Relaxed structures: CaAl4

Films of CaAl4 with (100) faces were cut to different thicknesses. Each has the bulk's composition, and bare surfaces. The in-plane lattice was held at the bulk's, and all atoms relaxed.

CaAl4 (I4/mmm), relaxed in PBEsol+D4 (our DFT code):
{"group": "I4/mmm", "cell": {"a": 4.258, "c": 11.187}, "sites": [["Al", "4d", 0, 0.5, 0.25], ["Al", "4e", 0, 0, 0.3875], ["Ca", "2a", 0, 0, 0]]}

The (100) surface of CaAl4 (I4/mmm), 4.3 Å film, relaxed in r2SCAN (our DFT code):
10
Lattice="11.1969 0 0 0 4.3316 0 0 0 15.1473" pbc="T T F"
Al 1.324 2.166 6.319
Al 9.872 2.166 6.319
Al 2.901 0 6.573
Al 8.296 0 6.573
Ca 5.598 2.166 6.662
Ca 0 0 8.485
Al 2.697 2.166 8.574
Al 8.5 2.166 8.574
Al 4.274 0 8.828
Al 6.923 0 8.828

The (100) surface of CaAl4 (I4/mmm), 4.3 Å film, relaxed in PBEsol (VASP):
10
Lattice="11.2226 0 0 0 4.2967 0 0 0 15.1473" pbc="T T F"
Al 1.33 2.148 6.307
Al 9.892 2.148 6.307
Al 2.926 0 6.567
Al 8.297 0 6.567
Ca 5.611 2.148 6.708
Ca 0 0 8.439
Al 2.686 2.148 8.581
Al 8.537 2.148 8.581
Al 4.281 0 8.84
Al 6.942 0 8.84

The (100) surface of CaAl4 (I4/mmm), 4.3 Å film, relaxed in PBEsol+D4 (our DFT code):
10
Lattice="11.186 0 0 0 4.2579 0 0 0 15.1473" pbc="T T F"
Al 1.327 2.129 6.3
Al 9.859 2.129 6.3
Al 2.93 0 6.569
Al 8.256 0 6.569
Ca 5.593 2.129 6.702
Ca 0 0 8.445
Al 2.663 2.129 8.579
Al 8.523 2.129 8.579
Al 4.266 0 8.847
Al 6.92 0 8.847

The (100) surface of CaAl4 (I4/mmm), 6.4 Å film, relaxed in r2SCAN (our DFT code):
15
Lattice="11.1969 0 0 0 4.3316 0 0 0 17.2946" pbc="T T F"
Al 1.304 2.166 6.291
Al 9.893 2.166 6.291
Al 2.787 0 6.498
Al 8.41 0 6.498
Ca 5.598 2.166 6.599
Ca 0 0 8.647
Al 4.309 0 8.647
Al 6.888 0 8.647
Al 2.615 2.166 8.647
Al 8.581 2.166 8.647
Ca 5.598 2.166 10.696
Al 2.787 0 10.796
Al 8.41 0 10.796
Al 1.304 2.166 11.004
Al 9.893 2.166 11.004

The (100) surface of CaAl4 (I4/mmm), 6.4 Å film, relaxed in PBEsol (VASP):
15
Lattice="11.2226 0 0 0 4.2967 0 0 0 17.2946" pbc="T T F"
Al 1.302 2.148 6.301
Al 9.92 2.148 6.301
Al 2.816 0 6.493
Al 8.407 0 6.493
Ca 5.611 2.148 6.619
Ca 0 0 8.647
Al 4.328 0 8.647
Al 6.895 0 8.647
Al 2.622 2.148 8.647
Al 8.601 2.148 8.647
Ca 5.611 2.148 10.675
Al 2.816 0 10.801
Al 8.407 0 10.801
Al 1.302 2.148 10.993
Al 9.92 2.148 10.993

The (100) surface of CaAl4 (I4/mmm), 6.4 Å film, relaxed in PBEsol+D4 (our DFT code):
15
Lattice="11.186 0 0 0 4.2579 0 0 0 17.2946" pbc="T T F"
Al 1.296 2.129 6.307
Al 9.89 2.129 6.307
Al 2.822 0 6.495
Al 8.364 0 6.495
Ca 5.593 2.129 6.616
Ca 0 0 8.647
Al 4.317 0 8.647
Al 6.869 0 8.647
Al 2.61 2.129 8.647
Al 8.576 2.129 8.647
Ca 5.593 2.129 10.679
Al 2.822 0 10.799
Al 8.364 0 10.799
Al 1.296 2.129 10.987
Al 9.89 2.129 10.987

The (100) surface of CaAl4 (I4/mmm), 8.6 Å film, relaxed in r2SCAN (our DFT code):
20
Lattice="11.1969 0 0 0 4.3316 0 0 0 19.4419" pbc="T T F"
Al 1.314 2.166 6.276
Al 9.883 2.166 6.276
Al 2.785 0 6.523
Al 8.411 0 6.523
Ca 5.598 2.166 6.629
Ca 0 0 8.596
Al 2.736 2.166 8.561
Al 8.461 2.166 8.561
Al 4.313 0 8.664
Al 6.884 0 8.664
Al 1.286 2.166 10.778
Ca 5.598 2.166 10.846
Al 9.911 2.166 10.778
Al 2.862 0 10.881
Al 8.335 0 10.881
Ca 0 0 12.813
Al 2.813 2.166 12.919
Al 8.384 2.166 12.919
Al 4.284 0 13.166
Al 6.913 0 13.166

The (100) surface of CaAl4 (I4/mmm), 8.6 Å film, relaxed in PBEsol (VASP):
20
Lattice="11.2226 0 0 0 4.2967 0 0 0 19.4419" pbc="T T F"
Al 1.314 2.148 6.285
Al 9.909 2.148 6.285
Al 2.815 0 6.521
Al 8.408 0 6.521
Ca 5.611 2.148 6.657
Ca 0 0 8.596
Al 2.74 2.148 8.563
Al 8.483 2.148 8.563
Al 4.33 0 8.677
Al 6.893 0 8.677
Al 1.282 2.148 10.765
Ca 5.611 2.148 10.846
Al 9.941 2.148 10.765
Al 2.872 0 10.879
Al 8.351 0 10.879
Ca 0 0 12.785
Al 2.796 2.148 12.921
Al 8.426 2.148 12.921
Al 4.298 0 13.157
Al 6.925 0 13.157

The (100) surface of CaAl4 (I4/mmm), 8.6 Å film, relaxed in PBEsol+D4 (our DFT code):
20
Lattice="11.186 0 0 0 4.2579 0 0 0 19.4419" pbc="T T F"
Al 1.307 2.129 6.299
Al 9.879 2.129 6.299
Al 2.821 0 6.531
Al 8.365 0 6.531
Ca 5.593 2.129 6.663
Ca 0 0 8.597
Al 2.727 2.129 8.566
Al 8.459 2.129 8.566
Al 4.32 0 8.687
Al 6.866 0 8.687
Al 1.273 2.129 10.755
Ca 5.593 2.129 10.845
Al 9.913 2.129 10.755
Al 2.866 0 10.876
Al 8.32 0 10.876
Ca 0 0 12.779
Al 2.772 2.129 12.911
Al 8.414 2.129 12.911
Al 4.286 0 13.143
Al 6.9 0 13.143

The (100) surface of CaAl4 (I4/mmm), 10.7 Å film, relaxed in r2SCAN (our DFT code):
25
Lattice="11.1969 0 0 0 4.3316 0 0 0 21.5892" pbc="T T F"
Al 1.312 2.166 6.298
Al 9.885 2.166 6.298
Al 2.793 0 6.502
Al 8.404 0 6.502
Ca 5.598 2.166 6.619
Ca 0 0 8.589
Al 4.317 0 8.633
Al 6.88 0 8.633
Al 2.72 2.166 8.584
Al 8.477 2.166 8.584
Al 2.777 0 10.795
Al 8.42 0 10.795
Al 1.271 2.166 10.795
Ca 5.598 2.166 10.795
Al 9.926 2.166 10.795
Ca 0 0 13
Al 4.317 0 12.957
Al 6.88 0 12.957
Al 2.72 2.166 13.006
Al 8.477 2.166 13.006
Ca 5.598 2.166 14.97
Al 2.793 0 15.087
Al 8.404 0 15.087
Al 1.312 2.166 15.291
Al 9.885 2.166 15.291

The (100) surface of CaAl4 (I4/mmm), 10.7 Å film, relaxed in PBEsol (VASP):
25
Lattice="11.2226 0 0 0 4.2967 0 0 0 21.5892" pbc="T T F"
Al 1.305 2.148 6.323
Al 9.918 2.148 6.323
Al 2.831 0 6.497
Al 8.391 0 6.497
Ca 5.611 2.148 6.649
Ca 0 0 8.604
Al 4.335 0 8.649
Al 6.888 0 8.649
Al 2.724 2.148 8.595
Al 8.499 2.148 8.595
Al 2.79 0 10.795
Al 8.433 0 10.795
Al 1.263 2.148 10.795
Ca 5.611 2.148 10.795
Al 9.96 2.148 10.795
Al 4.335 0 12.941
Al 6.888 0 12.941
Ca 0 0 12.985
Al 2.724 2.148 12.994
Al 8.499 2.148 12.994
Ca 5.611 2.148 14.94
Al 2.831 0 15.093
Al 8.391 0 15.093
Al 1.305 2.148 15.266
Al 9.918 2.148 15.266

The (100) surface of CaAl4 (I4/mmm), 10.7 Å film, relaxed in PBEsol+D4 (our DFT code):
25
Lattice="11.186 0 0 0 4.2579 0 0 0 21.5892" pbc="T T F"
Al 1.299 2.129 6.343
Al 9.887 2.129 6.343
Al 2.836 0 6.515
Al 8.35 0 6.515
Ca 5.593 2.129 6.66
Ca 0 0 8.617
Al 2.711 2.129 8.606
Al 8.475 2.129 8.606
Al 4.324 0 8.665
Al 6.862 0 8.665
Al 2.782 0 10.795
Al 8.404 0 10.795
Al 1.254 2.129 10.795
Ca 5.593 2.129 10.795
Al 9.932 2.129 10.795
Al 4.324 0 12.924
Al 6.862 0 12.924
Ca 0 0 12.972
Al 2.711 2.129 12.983
Al 8.475 2.129 12.983
Ca 5.593 2.129 14.929
Al 2.836 0 15.074
Al 8.35 0 15.074
Al 1.299 2.129 15.246
Al 9.887 2.129 15.246
